Relaxed structures from a DFT study of Y on Zr's site in Pb2ZrTiO6 (R3m)

They can include metastable forms and reference structures, such as a clean host or a free molecule. Learned potentials proposed many of the starting structures, and made any amorphous part.

A periodic cell (36 O, 12 Pb, 6 Ti, 1 Y and 5 Zr atoms, charge -1), relaxed in DD-RSH-CAM:
60
Lattice="5.7339 -6.621 -4.7477 -2.867 8.2762 -4.7477 5.7339 6.621 4.7477" pbc="T T T"
O 4.078 2.33 -7.511
Ti 2.928 1.655 -6.231
O 5.701 -1.633 -5.357
O 1.45 5.79 -5.359
O 2.712 3.287 -5.278
O 4.334 5.798 -5.277
O 7.187 5.863 -5.307
O 4.18 0.788 -5.213
Pb 3.016 -1.622 -4.765
Pb 0.122 3.276 -4.803
Pb 5.812 3.274 -4.717
Pb 8.389 8.208 -4.718
Zr 5.803 -0.009 -3.873
Zr 2.905 4.978 -3.907
Zr 8.633 4.95 -3.879
O 4.316 -0.972 -2.917
O 7.284 -0.872 -2.86
O 5.713 1.747 -2.899
O 4.297 4.021 -2.869
O 7.016 4.116 -2.91
O 1.269 4.189 -2.934
O 2.724 6.704 -2.867
O 7.156 9.022 -2.904
O 1.614 9.117 -2.865
O 8.425 6.67 -2.836
O 4.233 9.017 -2.815
Pb 5.455 -3.273 -2.45
Pb 8.816 1.603 -2.441
Pb 3.037 1.77 -2.416
Pb 0.17 6.525 -2.436
Pb 5.879 6.669 -2.423
Pb 2.596 11.469 -2.444
Ti 2.787 -1.663 -1.497
Ti 8.547 -1.681 -1.495
Ti 0.01 3.315 -1.525
Ti 5.8 3.328 -1.486
Ti 2.892 8.278 -1.516
O 1.432 2.565 -0.685
O 3.013 -0.062 -0.618
O 8.681 0.013 -0.58
O 4.385 2.474 -0.622
O 7.167 2.512 -0.559
O 10.071 2.481 -0.575
O 5.697 4.961 -0.557
O 1.379 7.465 -0.594
O 7.061 7.473 -0.586
O 2.76 9.933 -0.555
O 4.208 7.431 -0.539
O 4.347 12.435 -0.49
Pb 5.52 0.031 -0.026
Pb 3.021 5.033 0.021
Y 2.737 1.648 0.867
Zr 8.505 1.635 0.861
Zr 5.829 6.612 0.887
O 5.697 8.401 1.834
O 8.717 3.373 1.879
O 3.056 3.523 1.924
O 7.317 5.735 1.882
O 4.242 5.867 1.868
O 4.31 10.689 1.909

A periodic cell (36 O, 12 Pb, 6 Ti, 1 Y and 5 Zr atoms, net moment 1 μB), relaxed in DD-RSH-CAM:
60
Lattice="5.7339 -6.621 -4.7477 -2.867 8.2762 -4.7477 5.7339 6.621 4.7477" pbc="T T T"
O 4.048 2.362 -7.531
Ti 2.925 1.658 -6.23
O 1.457 5.811 -5.352
O 5.727 -1.635 -5.35
O 2.719 3.304 -5.295
O 4.322 5.808 -5.292
O 7.178 5.883 -5.297
O 4.185 0.802 -5.227
Pb 2.973 -1.565 -4.758
Pb 0.089 3.276 -4.81
Pb 5.775 3.284 -4.682
Pb 8.464 8.16 -4.703
Zr 5.775 -0.016 -3.881
Zr 8.626 4.913 -3.87
Zr 2.903 4.981 -3.886
O 4.288 -0.924 -2.903
O 7.292 -0.83 -2.867
O 5.738 1.751 -2.891
O 4.324 4.037 -2.888
O 7.014 4.146 -2.877
O 1.29 4.186 -2.91
O 2.728 6.72 -2.876
O 7.097 9.032 -2.891
O 1.814 9.196 -2.906
O 8.432 6.682 -2.843
O 4.258 9.059 -2.765
Pb 8.733 1.426 -2.533
Pb 0.097 6.374 -2.473
Pb 5.512 -3.318 -2.417
Pb 3.014 1.742 -2.407
Pb 5.924 6.595 -2.436
Ti 2.793 -1.666 -1.511
Ti 8.558 -1.684 -1.483
Ti 0.029 3.284 -1.527
Ti 5.782 3.316 -1.467
Ti 2.812 8.241 -1.462
O 1.428 2.538 -0.655
O 3.038 -0.058 -0.606
O 8.645 0.04 -0.61
O 4.337 2.513 -0.635
O 10.064 2.501 -0.571
O 1.38 7.484 -0.579
O 4.229 7.482 -0.555
O 7.089 7.455 -0.588
O 7.111 2.502 -0.503
O 5.695 4.97 -0.55
O 2.773 9.938 -0.524
O 4.336 12.461 -0.502
Pb 5.509 -0.08 -0.121
Pb 2.999 4.967 0.011
Zr 8.643 1.74 0.732
Y 2.8 1.631 0.903
Zr 5.814 6.634 0.868
O 5.701 8.426 1.832
O 8.709 3.407 1.873
O 3.056 3.544 1.925
O 7.301 5.759 1.887
O 4.222 5.907 1.863
O 4.381 10.782 1.903
Pb 5.518 3.234 2.32

A periodic cell (36 O, 12 Pb, 6 Ti, 1 Y and 5 Zr atoms, charge +3), relaxed in DD-RSH-CAM:
60
Lattice="5.7339 -6.621 -4.7477 -2.867 8.2762 -4.7477 5.7339 6.621 4.7477" pbc="T T T"
O 4.03 2.298 -7.619
Ti 2.968 1.629 -6.255
O 4.296 0.66 -5.392
O 1.53 5.694 -5.442
O 7.26 5.926 -5.412
O 5.633 -1.688 -5.305
O 4.571 5.493 -5.325
O 3.221 3.143 -5.11
Pb 2.987 -1.555 -4.872
Pb 5.384 3.551 -4.613
Zr 8.555 5.022 -3.984
Zr 5.8 -0.026 -3.945
Zr 2.748 5.117 -3.888
O 5.532 1.867 -3.227
O 6.868 4.127 -3.133
O 2.678 6.868 -2.995
O 4.264 -0.93 -2.894
O 1.269 4.167 -2.931
O 4.061 9.131 -2.917
O 7.191 -1.117 -2.801
O 4.212 4.135 -2.775
O 8.43 6.652 -2.838
O 7.103 9.033 -2.821
Pb 5.606 -3.109 -2.553
Pb 8.743 1.949 -2.579
Pb 2.973 1.952 -2.6
Pb -0.012 6.635 -2.477
Pb 5.954 6.791 -2.462
O 1.238 9.045 -2.4
O 0.627 10.189 -1.841
Ti 2.877 -1.593 -1.54
Ti 8.654 -1.467 -1.469
Ti -0.025 3.323 -1.505
Ti 5.737 3.4 -1.456
Ti 2.96 8.309 -1.463
O 1.359 2.526 -0.655
O 7.162 2.483 -0.711
O 4.433 2.411 -0.591
O 10.017 2.453 -0.565
O 4.287 7.319 -0.597
O 4.383 12.321 -0.553
O 3.021 -0.167 -0.469
O 8.519 -0.03 -0.494
O 5.782 4.93 -0.526
O 1.583 7.205 -0.505
O 7.174 7.437 -0.506
O 3.005 9.8 -0.461
Pb 5.787 0.185 -0.166
Pb 2.961 5.29 -0.216
Pb 5.636 10.043 -0.067
Pb 11.34 0.104 0.01
Y 2.758 1.604 0.732
Zr 8.554 1.729 0.869
Zr 5.806 6.676 0.877
O 8.59 3.429 1.84
O 4.15 5.628 1.819
O 5.593 8.397 1.846
O 4.211 10.678 1.912
O 7.195 5.714 1.995
Pb 5.884 3.571 2.262

A periodic cell (36 O, 12 Pb, 6 Ti, 1 Y and 5 Zr atoms, charge +2, net moment 1 μB), relaxed in DD-RSH-CAM:
60
Lattice="5.7339 -6.621 -4.7477 -2.867 8.2762 -4.7477 5.7339 6.621 4.7477" pbc="T T T"
O 4.101 2.369 -7.316
Pb 2.511 4.706 -7.212
Ti 2.92 1.591 -6.177
O 5.641 -1.597 -5.326
O 1.498 5.801 -5.334
O 7.222 5.936 -5.257
O 2.676 3.279 -5.159
O 4.328 5.864 -5.168
O 4.087 0.836 -5.021
Pb 5.942 3.121 -4.897
Pb 3.067 -1.781 -4.802
Pb 0.151 3.241 -4.768
Zr 5.837 -0.064 -3.903
Zr 8.673 4.981 -3.878
Zr 2.945 4.873 -3.799
O 5.662 1.737 -2.858
O 7.024 4.132 -2.946
O 1.233 4.253 -2.875
O 2.624 6.803 -2.876
O 7.127 9.103 -2.88
O 7.322 -0.858 -2.815
O 4.304 -0.838 -2.817
Pb 3.194 1.46 -2.751
O 4.265 4.004 -2.652
O 8.411 6.668 -2.749
O 4.119 9.019 -2.74
Pb 0.18 6.367 -2.524
Pb 8.754 1.605 -2.389
Pb 5.951 6.657 -2.423
Ti 5.936 3.444 -1.647
Ti 8.552 -1.773 -1.502
Ti 2.836 -1.638 -1.471
Ti -0.009 3.268 -1.506
Ti 3.009 8.179 -1.439
O 1.351 2.641 -0.557
O 7.214 2.555 -0.632
O 5.776 4.952 -0.565
O 1.298 7.577 -0.639
O 2.628 9.919 -0.645
O 3.055 -0.108 -0.518
O 8.698 0.033 -0.543
O 10.03 2.509 -0.546
O 7.013 7.524 -0.542
O 4.338 12.396 -0.518
Pb 5.675 -0.471 -0.373
O 4.409 2.506 -0.43
O 4.183 7.377 -0.43
Pb 11.073 -0.038 -0.04
Pb 3.023 4.961 0.081
O 4.848 1.81 0.576
Y 2.543 1.609 0.811
Zr 8.366 1.614 0.886
Zr 5.848 6.608 0.926
O 8.706 3.379 1.875
O 4.314 5.73 1.905
O 5.713 8.391 1.902
O 4.292 10.7 1.922
O 2.999 3.433 2.027
O 7.327 5.75 1.953
Pb 5.685 3.498 2.412

A periodic cell (36 O, 12 Pb, 6 Ti, 1 Y and 5 Zr atoms, charge +3), relaxed in DD-RSH-CAM:
60
Lattice="5.7339 -6.621 -4.7477 -2.867 8.2762 -4.7477 5.7339 6.621 4.7477" pbc="T T T"
O 3.167 0.024 -7.528
O 3.912 2.566 -7.526
Ti 2.986 1.594 -6.219
O 4.422 5.57 -5.401
O 7.253 6.089 -5.351
O 5.524 -1.686 -5.336
O 2.596 3.226 -5.275
O 1.516 5.893 -5.253
O 4.369 1.036 -5.181
Pb 0.054 3.322 -4.861
Pb 2.899 -1.666 -4.781
Pb 5.745 3.279 -4.816
Zr 5.81 -0.057 -3.918
Zr 2.92 4.815 -3.891
Zr 8.518 5.062 -3.895
O 6.483 1.807 -2.972
O 3.661 6.519 -2.956
O 6.786 8.449 -2.961
O 7.106 -1.123 -2.9
O 0.267 1.86 -2.916
O 4.318 3.664 -2.935
O 1.231 4.335 -2.85
O 6.687 4.85 -2.903
O 1.531 8.62 -2.86
O 4.032 9.293 -2.912
O 4.205 -0.715 -2.842
Pb 5.689 -3.25 -2.464
Pb 0.1 6.566 -2.5
Pb 2.891 1.484 -2.441
Pb 8.586 1.682 -2.251
Pb 5.715 6.676 -2.26
Ti 8.537 -1.715 -1.545
Ti 0.078 3.251 -1.464
Ti 5.673 3.371 -1.483
Ti 2.835 8.394 -1.517
Ti 2.885 -1.683 -1.438
O 8.272 0.123 -0.726
O 7.33 2.747 -0.667
O 4.522 7.667 -0.718
O 2.749 -0.093 -0.569
O 10.119 2.233 -0.596
O 4.529 2.317 -0.625
O 1.62 7.227 -0.62
O 7.196 7.205 -0.63
O 2.601 9.936 -0.606
O 1.437 2.636 -0.546
O 5.457 4.983 -0.541
O 4.387 12.267 -0.49
Pb 5.733 -0.082 -0.08
Pb 2.878 5.065 -0.088
Pb 11.44 -0.001 -0.026
Zr 8.495 1.63 0.878
Y 2.892 1.659 0.932
Zr 5.761 6.739 0.905
O 3.899 6.511 1.779
O 8.764 3.352 1.904
O 3.24 3.656 1.87
O 7.106 5.648 1.924
O 3.748 10.158 1.879
Pb 5.8 3.412 2.302

A periodic cell (36 O, 12 Pb, 6 Ti, 1 Y and 5 Zr atoms, charge +1), relaxed in DD-RSH-CAM:
60
Lattice="5.7339 -6.621 -4.7477 -2.867 8.2762 -4.7477 5.7339 6.621 4.7477" pbc="T T T"
O 3.14 0.124 -7.624
O 3.824 2.626 -7.584
Ti 2.946 1.613 -6.229
O 4.383 5.628 -5.375
O 7.252 5.981 -5.354
O 5.623 -1.653 -5.279
O 4.348 0.978 -5.274
O 2.63 3.252 -5.291
O 1.494 5.93 -5.245
Pb 0.002 3.343 -4.76
Pb 5.754 3.379 -4.755
Pb 2.89 -1.687 -4.741
Pb 2.927 8.201 -4.744
Zr 5.749 0.03 -3.862
Zr 2.92 4.871 -3.915
Zr 8.639 5.05 -3.865
O 7.167 -0.928 -2.867
O 4.189 -0.78 -2.852
O 0.145 1.792 -2.886
O 6.027 1.854 -2.915
O 4.273 3.795 -2.924
O 6.782 4.754 -2.927
O 3.645 6.602 -2.935
O 6.767 8.438 -2.924
O 4.053 9.315 -2.861
O 1.313 4.314 -2.848
O 1.553 8.646 -2.817
Pb 5.783 -3.254 -2.47
Pb 8.581 1.521 -2.43
Pb 2.799 1.662 -2.389
Pb 0.049 6.454 -2.426
Pb 5.726 6.623 -2.229
Ti 2.92 -1.656 -1.478
Ti 8.613 -1.707 -1.534
Ti -0.036 3.291 -1.45
Ti 5.668 3.267 -1.494
Ti 2.839 8.376 -1.451
O 2.704 -0.074 -0.615
O 8.393 0.041 -0.639
O 4.416 2.377 -0.593
O 1.448 2.602 -0.62
O 7.209 2.672 -0.585
O 5.487 5.016 -0.639
O 7.228 7.185 -0.636
O 4.493 7.629 -0.629
O 4.345 12.3 -0.589
O 10.128 2.365 -0.499
O 1.602 7.284 -0.545
O 2.691 9.909 -0.469
Pb 11.407 -0.015 -0.023
Pb 2.841 4.949 -0.021
Y 2.86 1.584 0.938
Zr 8.5 1.632 0.859
Zr 5.738 6.65 0.905
O 7.169 5.581 1.844
O 8.77 3.344 1.898
O 2.985 3.527 1.9
O 4.149 5.935 1.862
O 4.301 10.674 1.914
Pb 5.814 3.438 2.302

A periodic cell (36 O, 12 Pb, 6 Ti and 6 Zr atoms), relaxed in DD-RSH-CAM:
60
Lattice="5.7339 -6.621 -4.7477 -2.867 8.2762 -4.7477 5.7339 6.621 4.7477" pbc="T T T"
O 4.167 2.427 -7.613
Ti 2.895 1.662 -6.232
O 5.705 -1.659 -5.335
O 4.246 0.849 -5.306
O 2.8 3.306 -5.331
O 1.399 5.803 -5.34
O 4.291 5.802 -5.316
O 7.131 5.799 -5.339
Pb 2.91 -1.669 -4.71
Pb 0.025 3.317 -4.715
Pb 5.749 3.291 -4.719
Pb 8.507 8.242 -4.726
Zr 5.745 -0.011 -3.859
Zr 8.606 4.941 -3.858
Zr 2.873 4.973 -3.87
O 4.226 -0.884 -2.885
O 7.254 -0.869 -2.873
O 5.703 1.752 -2.881
O 1.321 4.124 -2.896
O 4.327 4.057 -2.881
O 7.033 4.117 -2.88
O 2.757 6.734 -2.879
O 8.501 6.708 -2.884
O 1.481 9.11 -2.904
O 4.169 9.052 -2.866
O 7.195 9.053 -2.896
Pb 5.565 -3.31 -2.403
Pb 8.684 1.545 -2.401
Pb 2.957 1.714 -2.398
Pb 0.096 6.558 -2.393
Pb 5.858 6.613 -2.396
Pb 2.731 11.514 -2.395
Ti 8.549 -1.684 -1.49
Ti 2.807 -1.644 -1.473
Ti -0.012 3.288 -1.482
Ti 5.759 3.314 -1.485
Ti 2.885 8.249 -1.481
O 2.877 -0.007 -0.567
O 8.614 -0.004 -0.588
O 1.419 2.505 -0.583
O 4.296 2.488 -0.588
O 7.132 2.491 -0.569
O 10.044 2.479 -0.583
O 5.709 4.963 -0.575
O 1.404 7.454 -0.588
O 4.243 7.461 -0.561
O 7.138 7.452 -0.591
O 2.803 9.931 -0.583
O 4.293 12.425 -0.556
Pb 5.627 0.024 0.016
Pb 2.922 4.964 0.019
Zr 2.791 1.65 0.884
Zr 8.536 1.637 0.883
Zr 5.774 6.611 0.894
O 2.904 3.423 1.862
O 8.641 3.395 1.857
O 7.26 5.734 1.88
O 4.207 5.796 1.854
O 5.707 8.381 1.862
O 4.361 10.705 1.872

A periodic cell (36 O, 12 Pb, 6 Ti, 1 Y and 5 Zr atoms, net moment 1 μB), relaxed in HSE06:
60
Lattice="5.7339 -6.621 -4.7477 -2.867 8.2762 -4.7477 5.7339 6.621 4.7477" pbc="T T T"
O 4.055 2.369 -7.536
Ti 2.922 1.662 -6.231
O 5.723 -1.632 -5.344
O 2.72 3.305 -5.286
O 1.468 5.811 -5.346
O 4.325 5.802 -5.289
O 7.189 5.889 -5.286
O 4.183 0.799 -5.218
Pb 2.975 -1.578 -4.782
Pb 0.082 3.268 -4.829
Pb 5.771 3.285 -4.704
Pb 8.46 8.162 -4.728
Zr 5.773 -0.016 -3.891
Zr 8.616 4.914 -3.871
Zr 2.892 4.982 -3.887
O 4.293 -0.927 -2.897
O 7.289 -0.832 -2.862
O 5.733 1.749 -2.884
O 4.316 4.033 -2.882
O 1.284 4.187 -2.904
O 7.004 4.151 -2.876
O 2.734 6.726 -2.871
O 7.095 9.027 -2.868
O 1.843 9.214 -2.921
O 8.433 6.683 -2.839
O 4.245 9.061 -2.771
Pb 8.739 1.429 -2.545
Pb 0.079 6.372 -2.499
Pb 5.51 -3.316 -2.447
Pb 3.013 1.734 -2.431
Pb 5.915 6.607 -2.45
Ti 2.8 -1.666 -1.506
Ti 8.566 -1.689 -1.486
Ti 0.023 3.28 -1.52
Ti 5.775 3.317 -1.467
Ti 2.834 8.234 -1.461
O 3.047 -0.051 -0.599
O 8.641 0.036 -0.595
O 1.432 2.541 -0.647
O 4.329 2.515 -0.627
O 1.38 7.497 -0.582
O 7.09 7.452 -0.579
O 7.103 2.504 -0.492
O 10.062 2.503 -0.547
O 5.68 4.973 -0.538
O 4.236 7.473 -0.529
O 2.78 9.94 -0.521
O 4.341 12.466 -0.485
Pb 5.537 -0.08 -0.159
Pb 3 4.957 -0.012
Zr 8.616 1.721 0.753
Y 2.807 1.629 0.894
Zr 5.811 6.63 0.869
O 5.696 8.425 1.839
O 8.703 3.401 1.889
O 3.069 3.534 1.919
O 7.303 5.761 1.896
O 4.219 5.91 1.878
O 4.373 10.786 1.918
Pb 5.543 3.246 2.296
